Computed properties of TiPt4SSe9 (P3m1)

TiPt4SSe9 was derived from VPt4SSe9 (P3m1; itself made from PtSe2 by substitution) by replacing V by Nb, then replacing Nb by Ti.

The geometry is from r2SCAN+rVV10 (VASP, 450 eV cutoff) under symmetry constraints. Values from rev-vdW-DF2 (VASP) follow a separate relaxation.

Computing times, on virtual CPUs of a shared Intel Xeon server
Method | k-points | One run
r2SCAN+rVV10 (VASP) | 9×9×1 | 5.1 min on 16 CPUs
rev-vdW-DF2 (VASP) | 9×9×1 | 3.3 min on 8 CPUs
TASK (VASP) | 9×9×1 | 12 min on 4 CPUs
HSE06 (VASP) | 8×8×1 | 17 min on 16 CPUs
One run is the wall time to compute the 15-atom cell from scratch, at fixed geometry with those k-points, plus any analysis of its bands, orbitals and charges, which differs between methods. HSE06 (VASP) takes its exact exchange from every second k-point along each axis.

The formation energy's elemental references include the S8 molecule.

The crystal is trigonal (P3m1). Its primitive cell in POSCAR format:
TiPt4SSe9
1.0
3.6874 0 0
-1.8437 3.1934 0
0 0 27.3958
S Ti Se Pt
1 1 9 4
Direct
0 0 0.1502
0.3333 0.6667 0.1958
0.6667 0.3333 0.0452
0 0 0.3556
0.6667 0.3333 0.2508
0 0 0.5529
0.6667 0.3333 0.4523
0 0 0.7506
0.6667 0.3333 0.6496
0 0 0.9486
0.6667 0.3333 0.8473
0.3333 0.6667 0.9967
0.3333 0.6667 0.4041
0.3333 0.6667 0.6012
0.3333 0.6667 0.799

Ti has 3 S at 2.47 and 3 Se at 2.61 Å; Pt has 6 Se at 2.50 to 2.51 Å.

Property | Method and value
Formation energy (eV/atom) | r2SCAN+rVV10 gives −0.635, rev-vdW-DF2 gives −0.544
Volume per atom (Å³) | r2SCAN+rVV10 gives 21.51, rev-vdW-DF2 gives 20.92

It has no band gap in r2SCAN+rVV10. It has none in HSE06 either. The tight-binding model GFN1-xTB disagrees on the volume per atom, giving 18.28 Å³.